Relaxed structures: KNa2BO3

In KNa2BO3, one Na atom in 8 was replaced by Sr or Ag. All runs used one cell of 28 atoms, in which the atoms and the lattice relaxed.

KNa2BO3 (Pmmn), relaxed in r2SCAN:
{"group": "Pmmn", "origin": 2, "cell": {"a": 5.581, "b": 5.983, "c": 5.55}, "sites": [["B", "2b", 0.25, 0.75, 0.7959], ["K", "2a", 0.25, 0.25, 0.9221], ["Na", "4e", 0.25, 0.5207, 0.3745], ["O", "2b", 0.25, 0.75, 0.0442], ["O", "4f", 0.0371, 0.75, 0.6648]]}

KNa2BO3 (Pmmn), relaxed in PBEsol:
{"group": "Pmmn", "origin": 2, "cell": {"a": 5.576, "b": 6.002, "c": 5.583}, "sites": [["B", "2b", 0.25, 0.75, 0.7978], ["K", "2a", 0.25, 0.25, 0.9282], ["Na", "4e", 0.25, 0.5211, 0.3757], ["O", "2b", 0.25, 0.75, 0.0456], ["O", "4f", 0.0363, 0.75, 0.6669]]}

KNa2BO3 (Pmmn), relaxed in r2SCAN+D4:
{"group": "Pmmn", "origin": 2, "cell": {"a": 5.568, "b": 5.962, "c": 5.533}, "sites": [["B", "2b", 0.25, 0.75, 0.7958], ["K", "2a", 0.25, 0.25, 0.9209], ["Na", "4e", 0.25, 0.5207, 0.3747], ["O", "2b", 0.25, 0.75, 0.0448], ["O", "4f", 0.0367, 0.75, 0.6644]]}

Sr substituting for Na in KNa2BO3 (Pmmn), 1 in 8, spin-polarized, relaxed in r2SCAN:
28
Lattice="-5.6266 0.0069 -5.6469 5.6266 0.0069 -5.6469 5.6266 -6.2925 0.0088" pbc="T T T"
K 0 -0.044 -10.97
O 1.192 -3.122 -9.442
O 4.438 -3.142 -9.393
Na 2.692 -4.861 -9.262
Na 2.762 -1.432 -9.147
Na 0 -1.776 -7.796
Sr 5.627 -4.584 -7.672
O -1.605 -0.093 -7.5
O 1.605 -0.093 -7.5
B -2.819 -0.011 -6.787
B 2.819 -0.011 -6.787
K 2.735 -2.986 -5.994
O 0 -3.091 -5.868
O 5.627 -2.96 -5.903
O -2.82 -0.072 -5.409
O 2.82 -0.072 -5.409
K 0 -0.306 -5.145
B 0 -3.144 -4.496
B 5.627 -3.09 -4.509
O 4.435 -3.129 -3.795
O 1.189 -3.149 -3.746
Na 2.935 -4.868 -3.615
Na 2.864 -1.438 -3.5
Na 5.627 -4.553 -2.107
Na 0 -1.541 -2.135
O 3.986 -6.231 -1.89
O 7.268 -6.231 -1.89
K 2.891 -2.993 -0.347

Sr substituting for Na in KNa2BO3 (Pmmn), 1 in 8, spin-polarized, relaxed in PBEsol:
28
Lattice="-5.6207 0.0124 -5.674 5.6207 0.0124 -5.674 5.6207 -6.2972 0.015" pbc="T T T"
K 0 -0.053 -11.025
O 1.195 -3.11 -9.5
O 4.429 -3.157 -9.443
Na 2.681 -4.865 -9.3
Na 2.765 -1.425 -9.181
Na 0 -1.756 -7.843
Sr 5.621 -4.568 -7.728
O -1.599 -0.049 -7.529
O 1.599 -0.049 -7.529
B -2.815 0 -6.807
B 2.815 0 -6.807
K 2.735 -2.986 -5.999
O 0 -3.053 -5.897
O 5.621 -2.995 -5.944
O -2.81 -0.09 -5.426
O 2.81 -0.09 -5.426
K 0 -0.296 -5.212
B 0 -3.143 -4.522
B 5.621 -3.096 -4.542
O 1.192 -3.17 -3.769
O 4.426 -3.122 -3.826
Na 2.94 -4.877 -3.626
Na 2.856 -1.438 -3.507
Na 0 -1.533 -2.153
Na 5.621 -4.547 -2.097
O 3.988 -6.228 -1.873
O 7.253 -6.228 -1.873
K 2.885 -2.998 -0.325

Sr substituting for Na in KNa2BO3 (Pmmn), 1 in 8, spin-polarized, relaxed in r2SCAN+D4:
28
Lattice="-5.6121 0.007 -5.6271 5.6121 0.007 -5.6271 5.6121 -6.2706 0.0089" pbc="T T T"
K 0 -0.038 -10.929
O 1.191 -3.112 -9.407
O 4.424 -3.129 -9.357
Na 2.688 -4.843 -9.229
Na 2.755 -1.427 -9.115
Na 0 -1.773 -7.766
Sr 5.612 -4.57 -7.64
O -1.599 -0.102 -7.474
O 1.599 -0.102 -7.474
B -2.813 -0.011 -6.764
B 2.813 -0.011 -6.764
K 2.727 -2.977 -5.98
O 0 -3.09 -5.851
O 5.612 -2.937 -5.885
O -2.815 -0.07 -5.386
O 2.815 -0.07 -5.386
K 0 -0.301 -5.114
B 0 -3.135 -4.48
B 5.612 -3.076 -4.493
O 4.421 -3.119 -3.78
O 1.188 -3.136 -3.73
Na 2.924 -4.85 -3.602
Na 2.857 -1.434 -3.488
Na 5.612 -4.538 -2.106
Na 0 -1.535 -2.13
O 3.977 -6.206 -1.889
O 7.247 -6.206 -1.889
K 2.885 -2.984 -0.353

Ag substituting for Na in KNa2BO3 (Pmmn), 1 in 8, relaxed in r2SCAN:
28
Lattice="-5.5733 0.0239 -5.5529 5.5733 0.0239 -5.5529 5.5733 -6.0531 0.0258" pbc="T T T"
K 5.573 -5.972 -10.64
O 4.379 -2.938 -9.26
O 1.19 -3.03 -9.235
Na 2.824 -4.623 -8.999
Na 2.763 -1.349 -9.04
Na 0 -1.65 -7.623
Ag 5.573 -4.402 -7.516
O -1.605 -0.076 -7.414
O 1.605 -0.076 -7.414
B -2.795 0.017 -6.682
B 2.795 0.017 -6.682
K 2.8 -3.012 -5.992
O 0 -3.02 -5.8
O 5.573 -2.805 -5.769
O 2.785 -6.016 -5.281
O 8.362 -6.016 -5.281
K 0 -0.063 -5.056
B 0 -2.997 -4.426
B 5.573 -2.985 -4.397
O 4.383 -3.054 -3.682
O 1.194 -2.962 -3.707
Na 2.811 -1.373 -3.487
Na 2.749 -4.646 -3.446
Na 5.573 -4.409 -2.077
Na 0 -1.586 -2.088
O 3.969 -6.007 -1.844
O 7.178 -6.007 -1.844
K 2.773 -3.036 -0.439

Ag substituting for Na in KNa2BO3 (Pmmn), 1 in 8, relaxed in PBEsol:
28
Lattice="-5.5641 0.0284 -5.5778 5.5641 0.0284 -5.5778 5.5641 -6.0629 0.0308" pbc="T T T"
K 5.564 -5.972 -10.704
O 1.193 -3.024 -9.287
O 4.367 -2.945 -9.303
Na 2.761 -1.341 -9.072
Na 2.821 -4.625 -9.027
Na 0 -1.64 -7.665
Ag 5.564 -4.397 -7.565
O -1.592 -0.05 -7.441
O 1.592 -0.05 -7.441
B -2.786 0.027 -6.701
B 2.786 0.027 -6.701
K 2.806 -3.023 -5.987
O 0 -3.009 -5.828
O 5.564 -2.826 -5.807
O 2.785 -6.026 -5.291
O 8.343 -6.026 -5.291
K 0 -0.055 -5.123
B 0 -3.001 -4.449
B 5.564 -2.992 -4.427
O 4.371 -3.052 -3.709
O 1.197 -2.974 -3.725
Na 2.803 -1.37 -3.494
Na 2.743 -4.654 -3.45
Na 5.564 -4.411 -2.086
Na 0 -1.593 -2.097
O 3.964 -6.016 -1.834
O 7.164 -6.016 -1.834
K 2.758 -3.051 -0.409

Ag substituting for Na in KNa2BO3 (Pmmn), 1 in 8, relaxed in r2SCAN+D4:
28
Lattice="-5.5587 0.0251 -5.5337 5.5587 0.0251 -5.5337 5.5587 -6.0325 0.0271" pbc="T T T"
K 5.559 -5.949 -10.595
O 1.19 -3.019 -9.201
O 4.365 -2.925 -9.224
Na 2.818 -4.605 -8.966
Na 2.754 -1.343 -9.009
Na 0 -1.644 -7.596
Ag 5.559 -4.384 -7.484
O -1.598 -0.075 -7.391
O 1.598 -0.075 -7.391
B -2.788 0.018 -6.66
B 2.788 0.018 -6.66
K 2.792 -3.001 -5.977
O 0 -3.011 -5.782
O 5.559 -2.785 -5.751
O 2.777 -5.994 -5.259
O 8.34 -5.994 -5.259
K 0 -0.06 -5.029
B 0 -2.986 -4.409
B 5.559 -2.973 -4.38
O 1.193 -2.95 -3.691
O 4.369 -3.044 -3.667
Na 2.804 -1.368 -3.475
Na 2.74 -4.63 -3.432
Na 5.559 -4.394 -2.071
Na 0 -1.578 -2.083
O 3.96 -5.986 -1.84
O 7.157 -5.986 -1.84
K 2.767 -3.026 -0.443
